Relaxed structures: Ge4RuP4

A uniaxial stress strained Ge4RuP4 along [100]. Positive strain is tensile. Indices refer to the conventional cell of the ordered crystal (P1). The atoms and the rest of the lattice relaxed, so that the only stress is the imposed one.

Ge4RuP4 (P1), relaxed in PBEsol (GPAW):
9
Lattice="5.0641 0.0002 -0.0002 1.8912 0.0038 -5.4379 2.3213 5.8728 0.3098" pbc="T T T"
Ru 4.211 5.876 -5.125
Ge 7.673 4.039 -5.027
Ge 5.348 1.31 -4.091
P 6.346 3.306 -3.237
Ge 4.925 5.189 -2.88
P 4.223 0.675 -2.08
Ge 2.829 2.512 -1.672
P 3.824 4.493 -0.893
P 1.489 1.807 0.079

Ge4RuP4 (P1), -0.75% uniaxial strain along [100], relaxed in HSE06 (VASP):
9
Lattice="5.0255 0.0023 -0.0018 1.8786 0.0009 -5.448 2.306 5.8841 0.3135" pbc="T T T"
Ru 4.182 5.884 -5.127
Ge 7.613 4.036 -5.035
Ge 5.3 1.32 -4.089
P 6.31 3.305 -3.248
Ge 4.906 5.187 -2.878
P 4.174 0.693 -2.089
Ge 2.802 2.522 -1.667
P 3.805 4.487 -0.905
P 1.486 1.825 0.075

Ge4RuP4 (P1), -0.75% uniaxial strain along [100], relaxed in PBEsol (GPAW):
9
Lattice="5.0261 0.0011 -0.0018 1.8788 0.0016 -5.4482 2.3048 5.8891 0.3124" pbc="T T T"
Ru 4.183 5.89 -5.132
Ge 7.62 4.046 -5.036
Ge 5.311 1.314 -4.097
P 6.297 3.313 -3.245
Ge 4.888 5.203 -2.885
P 4.194 0.677 -2.083
Ge 2.81 2.519 -1.674
P 3.795 4.505 -0.896
P 1.476 1.815 0.078

Ge4RuP4 (P1), -0.75% uniaxial strain along [100], relaxed in r2SCAN (VASP):
9
Lattice="5.0407 0.0014 -0.0043 1.887 0.0011 -5.4683 2.3117 5.8996 0.3129" pbc="T T T"
Ge 7.635 4.044 -5.053
Ru 4.196 5.9 -5.149
Ge 5.32 1.323 -4.102
P 6.33 3.314 -3.262
Ge 4.922 5.198 -2.892
P 4.187 0.695 -2.099
Ge 2.809 2.53 -1.676
P 3.817 4.499 -0.913
P 1.494 1.83 0.072

Ge4RuP4 (P1), -1.5% uniaxial strain along [100], relaxed in HSE06 (VASP):
9
Lattice="4.9875 0.0031 -0.0033 1.8661 -0.0009 -5.4579 2.2895 5.8993 0.3158" pbc="T T T"
Ru 4.154 5.897 -5.134
Ge 7.559 4.043 -5.043
Ge 5.263 1.323 -4.095
P 6.262 3.312 -3.255
Ge 4.869 5.199 -2.883
P 4.146 0.695 -2.092
Ge 2.783 2.528 -1.669
P 3.776 4.498 -0.908
P 1.473 1.832 0.074

Ge4RuP4 (P1), -1.5% uniaxial strain along [100], relaxed in PBEsol (GPAW):
9
Lattice="4.9881 0.0019 -0.0034 1.8663 -0.0007 -5.4586 2.2883 5.906 0.315" pbc="T T T"
Ru 4.156 5.904 -5.139
Ge 7.567 4.054 -5.044
Ge 5.274 1.317 -4.104
P 6.249 3.32 -3.253
Ge 4.851 5.217 -2.889
P 4.166 0.679 -2.086
Ge 2.792 2.527 -1.676
P 3.765 4.517 -0.9
P 1.463 1.823 0.078

Ge4RuP4 (P1), -1.5% uniaxial strain along [100], relaxed in r2SCAN (VASP):
9
Lattice="5.0026 0.0029 -0.0066 1.8754 -0.0001 -5.4787 2.296 5.9152 0.3143" pbc="T T T"
Ru 4.169 5.914 -5.157
Ge 7.583 4.052 -5.063
Ge 5.283 1.327 -4.11
P 6.282 3.322 -3.272
Ge 4.885 5.212 -2.898
P 4.159 0.698 -2.103
Ge 2.791 2.538 -1.679
P 3.789 4.512 -0.917
P 1.481 1.837 0.07

Ge4RuP4 (P1), -2.25% uniaxial strain along [100], relaxed in HSE06 (VASP):
9
Lattice="4.9496 0.0038 -0.0046 1.8534 -0.0031 -5.4682 2.2729 5.9154 0.3184" pbc="T T T"
Ge 7.506 4.05 -5.052
Ru 4.126 5.911 -5.141
Ge 5.226 1.326 -4.102
P 6.213 3.319 -3.263
Ge 4.831 5.213 -2.887
P 4.117 0.696 -2.095
Ge 2.764 2.535 -1.672
P 3.746 4.51 -0.911
P 1.459 1.84 0.074

Ge4RuP4 (P1), -2.25% uniaxial strain along [100], relaxed in PBEsol (GPAW):
9
Lattice="4.9501 0.0026 -0.0048 1.8537 -0.0032 -5.4693 2.2718 5.9234 0.318" pbc="T T T"
Ge 7.514 4.062 -5.052
Ru 4.128 5.919 -5.146
Ge 5.237 1.32 -4.11
P 6.2 3.327 -3.26
Ge 4.813 5.231 -2.894
P 4.137 0.68 -2.089
Ge 2.774 2.534 -1.678
P 3.736 4.53 -0.903
P 1.45 1.832 0.077

Ge4RuP4 (P1), -2.25% uniaxial strain along [100], relaxed in r2SCAN (VASP):
9
Lattice="4.9645 0.0036 -0.008 1.8627 -0.0023 -5.4887 2.2794 5.9311 0.317" pbc="T T T"
Ru 4.141 5.927 -5.164
Ge 7.53 4.059 -5.071
Ge 5.246 1.33 -4.116
P 6.233 3.329 -3.279
Ge 4.848 5.225 -2.902
P 4.13 0.7 -2.106
Ge 2.772 2.545 -1.681
P 3.759 4.523 -0.92
P 1.468 1.844 0.07

Ge4RuP4 (P1), -2.25% uniaxial strain along [100], other dimensions held, relaxed in HSE06 (VASP):
9
Lattice="4.9496 0.0011 0.0001 1.8482 0.002 -5.4387 2.2698 5.8686 0.3122" pbc="T T T"
Ru 4.118 5.87 -5.119
Ge 7.496 4.022 -5.024
Ge 5.22 1.319 -4.079
P 6.207 3.297 -3.24
Ge 4.822 5.175 -2.873
P 4.118 0.688 -2.083
Ge 2.763 2.514 -1.667
P 3.744 4.475 -0.906
P 1.461 1.823 0.074

Ge4RuP4 (P1), -2.25% uniaxial strain along [100], other dimensions held, relaxed in PBEsol (GPAW):
9
Lattice="4.9501 0.0003 -0.0002 1.8488 0.004 -5.4378 2.2692 5.8728 0.3096" pbc="T T T"
Ru 4.119 5.875 -5.124
Ge 7.504 4.033 -5.024
Ge 5.231 1.314 -4.087
P 6.194 3.306 -3.236
Ge 4.804 5.192 -2.88
P 4.138 0.672 -2.078
Ge 2.773 2.512 -1.676
P 3.735 4.491 -0.898
P 1.453 1.814 0.076

Ge4RuP4 (P1), -2.25% uniaxial strain along [100], other dimensions held, relaxed in r2SCAN (VASP):
9
Lattice="4.9646 0.0007 -0.0032 1.8574 0.0033 -5.4593 2.2761 5.8846 0.3103" pbc="T T T"
Ru 4.133 5.887 -5.142
Ge 7.52 4.032 -5.043
Ge 5.24 1.324 -4.094
P 6.227 3.307 -3.256
Ge 4.838 5.188 -2.888
P 4.13 0.691 -2.094
Ge 2.77 2.523 -1.678
P 3.757 4.487 -0.915
P 1.47 1.828 0.07
